Computed properties of Pb5ZnS5Se (P2)

This crystal was modelled from Cd5ZnS5Se (P2; itself made from CdS by substitution) by replacing Cd by Pb.

VASP relaxed the cell in PBEsol, with PBE PAW potentials (S, Zn, Se, Pb_d), a 450 eV cutoff, Gaussian smearing of 0.02 eV. That geometry also served for the hybrid HSE06 (VASP).

Computing times, on virtual CPUs of a shared server
Method | k-points | One run
PBEsol (VASP) | 5×4×3 | not given
GLLB-SC (GPAW) | 5×4×3 | 3.9 min on 8 CPUs
HSE06 (VASP) | 3×3×2 | not given
One run is the wall time to compute the 12-atom cell from scratch, at fixed geometry with those k-points, plus any analysis of its bands, orbitals and charges, which differs between methods.

An atom moved by 0.9 Å as the cell relaxed, so its bonds may not be those that it was built with. The cell's proportions changed by 66% as it relaxed. A machine-learned potential finds that this structure, once disturbed, distorts and gains at least 14 meV per atom. The HSE06 k-mesh misses a band edge, which was reached by a step of 0.17 eV along the PBEsol bands. Spin-orbit coupling is left out of the properties listed below, though the crystal holds Pb. The formation energy's elemental references include the S8 molecule.

The crystal is monoclinic (P2). Its primitive cell in fractional coordinates:
a, b, c = 4.242, 7.026, 10.427 Å; α, β, γ = 90°, 98.47°, 90°
S 0.6699 0.7781 0.8539
S 0.3301 0.7781 0.1461
S 0 0.6474 0.5
S 0.078 0.3355 0.8414
S 0.922 0.3355 0.1586
Zn 0 0.5757 0
Se 0.5 0.1161 0.5
Pb 0.9623 0.9497 0.3213
Pb 0.0377 0.9497 0.6787
Pb 0.5 0.0942 0
Pb 0.4842 0.47 0.3223
Pb 0.5158 0.47 0.6777

At 0 K, the machine-learned potential PET-OMAD-S finds it unstable, with imaginary vibration at the zone centre (down to 28i cm⁻¹).

Property | PBEsol | HSE06
Band gap (eV) | 0.65 | 1.25
Formation energy (eV/atom) | −0.476 | n/a
Volume per atom (Å³) | 25.62 | n/a

In PBEsol the gap is indirect; the conduction edge is mainly Pb p. GLLB-SC in the program GPAW disagrees on the band gap, giving 1.58 eV.